FeCo3PdNi3 (P-4m2)

This crystal was built from FeCo3PtNi3 (P-4m2; itself made from Ni3Fe by substitution) by replacing Pt by Pd.

Method
PBEsol: plane-wave DFT (VASP), gave the structure
SevenNet-0: machine-learned potential, relaxed for itself
r2SCAN+rVV10: meta-GGA DFT (VASP), at the PBEsol geometry

Computing times, on virtual CPUs of a shared server
Method | k-points | One run
PBEsol (VASP) | 11×11×6 | 3.4 min on 4 CPUs
r2SCAN+rVV10 (VASP) | 11×11×6 | 10 min on 12 CPUs
SevenNet-0 | n/a | under 1 s on 1 CPU
One run is the wall time to compute the 8-atom cell from scratch, at fixed geometry with those k-points, plus any analysis of its bands, orbitals and charges, which differs between methods.

The density of states is a broadened average over interpolated bands, and can be 20% or more from the value at the Fermi level itself. The spins were started parallel, and another order may lie lower. The k-mesh alone can make changes of about 3% in the density of states, so its trend here is hardly resolved.

Structure
The crystal is tetragonal (P-4m2). Its primitive cell in extended XYZ format, in Å:
8
Lattice="0 2.5054 -2.5054 0 2.5054 2.5054 7.039 0 0" pbc="T T T"
Fe 0 0 0
Co 0 2.505 0
Co 1.682 1.253 1.253
Co 5.357 1.253 -1.253
Ni 1.702 1.253 -1.253
Ni 3.52 2.505 0
Ni 5.337 1.253 1.253
Pd 3.52 0 0

Properties
Property | PBEsol | SevenNet-0 | r2SCAN+rVV10
Formation energy (eV/atom) | 0.015 | 0.052 | n/a
Spin moment per atom (μB) | 1.22 | n/a | 1.34
Volume per atom (Å³) | 11.05 | 11.44 | n/a
Bulk modulus (GPa) | n/a | 204 | n/a
Density of states at E_F (states/eV per atom) | 1.12 | n/a | 0.87

It has no band gap in PBEsol, and the states at the Fermi level are mainly Co d and Ni d.

Stability
At 0 K, SevenNet-0 finds no imaginary vibration in a supercell of 32 atoms.